Tetragonal Pt2NiSn from first principles

Pt2NiSn was modelled from Pd2CuSn (P4/mmm) by replacing Cu by Ni, then replacing Pd by Pt.

Structure relaxed by PBEsol in our DFT code. Relaxed separately: the hybrid HSE06 (our DFT code), the machine-learned potential SevenNet-l3i5 and GAM (VASP).

Computing times, on virtual CPUs of a shared AMD EPYC server
Method | k-points | One run
PBEsol (our DFT code) | 9×9×9 | 21 s on 1 CPU
GAM (VASP) | 9×9×9 | not given
r2SCAN (VASP) | 9×9×9 | not given
HSE06 (our DFT code) | 7×7×7 | 42 s on 2 CPUs
RPA@PBEsol (VASP) | n/a | not given
SevenNet-l3i5 | n/a | under 1 s on 1 CPU
PBEsol+DMFT (w2dynamics) | 14×14×14 | not given
One run is the wall time to compute the 4-atom cell from scratch, at fixed geometry with those k-points, plus any analysis of its bands, orbitals and charges, which differs between methods. The RPA's time for a cell covers about twenty starts of its program, on the primitive cell and several k-meshes, which count as one run. DMFT's k-points and times are for primitive cells, which can have fewer atoms, and one run covers its bands and all the iterations of its loop.

The properties listed below are for a state with no moment on Ni. The Fermi velocity is from interpolated bands, which at times puts it 10 to 20% too low. HSE06 tends to make a metal's bands too wide and its moments too large, so a GGA is often nearer to measurement. GAM is a nonseparable gradient functional of the Minnesota family, made for molecules, including those with transition metals. The density of states is a broadened average over interpolated bands, and can be 20% or more from the value at the Fermi level itself.

The crystal is tetragonal (P4/mmm). Its primitive cell in extended XYZ format, in Å:
4
Lattice="3.9168 0 0 0 3.9168 0 0 0 3.8994" pbc="T T T"
Ni 1.958 1.958 0
Pt 1.958 0 1.95
Pt 0 1.958 1.95
Sn 0 0 0

Property | PBEsol | HSE06 | SevenNet-l3i5 | GAM
Formation energy (eV/atom) | −0.375 | −0.463 | −0.389 | −0.481
Volume per atom (Å³) | 14.96 | 15.04 | 15.67 | 15.61
Bulk modulus (GPa) | 217 | 212 | 181 | 167
Density of states at E_F (states/eV per atom) | 0.40 | 0.20 | n/a | 0.46
Shear modulus (GPa) | 81 | 82 | 51 | 89
Debye temperature from elasticity (K) | 308 | 309 | 246 | 321
Highest phonon at Γ (cm⁻¹) | 199 | 199 | 187 | 209
Mean Fermi velocity (10⁵ m/s) | 2.4 | 4.0 | n/a | 2.0

It has no band gap in PBEsol, and the states at the Fermi level are mainly Ni d and Pt d. It has none in HSE06 either. Dynamical mean-field theory (PBEsol+DMFT in w2dynamics; U = 8.5 eV and J = 0.93 eV on Ni d) describes the paramagnet at 600 K. Such results depend on U and J. The paramagnet is a Fermi liquid. It has a mass enhancement of 1.5 and no large unscreened d moment.

At 0 K, PBEsol finds no imaginary vibration at the zone centre. The RPA's numerical error is about 5 meV per atom in a crystal with a clear gap and 15 in one without (40 in a magnetic metal), or at times three times that, so it doesn't resolve smaller differences. Its formation energies count from magnetic elements whose own energies can be 0.1 to 0.2 eV per atom off. In RPA@PBEsol (VASP), at the PBEsol geometry and so with some strain energy, this crystal's formation energy from the elements is −0.414 eV/atom.